Relaxed structures: Ni3In

In Ni3In, a fraction x of the In atoms was replaced by Sb. Every composition used one cell of 8 atoms with 2 of these sites, and the atoms and the lattice relaxed.

Ni3In (P63/mmc), spin-polarized, relaxed in LDA (VASP):
{"group": "P6_3/mmc", "cell": {"a": 5.213, "c": 4.12}, "sites": [["In", "2d", "1/3", "2/3", 0.75], ["Ni", "6h", 0.1566, 0.3132, 0.25]]}

Ni3In (P63/mmc), spin-polarized, relaxed in r2SCAN-L (VASP):
{"group": "P6_3/mmc", "cell": {"a": 5.327, "c": 4.206}, "sites": [["In", "2d", "1/3", "2/3", 0.75], ["Ni", "6h", 0.1559, 0.3118, 0.25]]}

Ni6InSb (P-6m2), relaxed in LDA (VASP):
{"group": "P-6m2", "cell": {"a": 5.183, "c": 4.152}, "sites": [["In", "1c", "1/3", "2/3", 0], ["Ni", "3j", 0.3465, 0.1733, 0], ["Ni", "3k", 0.5081, 0.0162, 0.5], ["Sb", "1b", 0, 0, 0.5]]}

Ni6InSb (P-6m2), relaxed in r2SCAN-L (VASP):
{"group": "P-6m2", "cell": {"a": 5.283, "c": 4.233}, "sites": [["In", "1c", "1/3", "2/3", 0], ["Ni", "3j", 0.3455, 0.1728, 0], ["Ni", "3k", 0.5084, 0.0168, 0.5], ["Sb", "1b", 0, 0, 0.5]]}

Ni6InSb (P-6m2), relaxed in HSE06 (our DFT code):
{"group": "P-6m2", "cell": {"a": 5.228, "c": 4.216}, "sites": [["In", "1c", "1/3", "2/3", 0], ["Ni", "3j", 0.3411, 0.1706, 0], ["Ni", "3k", 0.5072, 0.0143, 0.5], ["Sb", "1b", 0, 0, 0.5]]}

Ni3Sb (P63/mmc), relaxed in LDA (VASP):
{"group": "P6_3/mmc", "cell": {"a": 5.178, "c": 4.18}, "sites": [["Ni", "6h", 0.1619, 0.3237, 0.25], ["Sb", "2d", "1/3", "2/3", 0.75]]}

Ni3Sb (P63/mmc), relaxed in r2SCAN-L (VASP):
{"group": "P6_3/mmc", "cell": {"a": 5.263, "c": 4.263}, "sites": [["Ni", "6h", 0.1622, 0.3244, 0.25], ["Sb", "2d", "1/3", "2/3", 0.75]]}
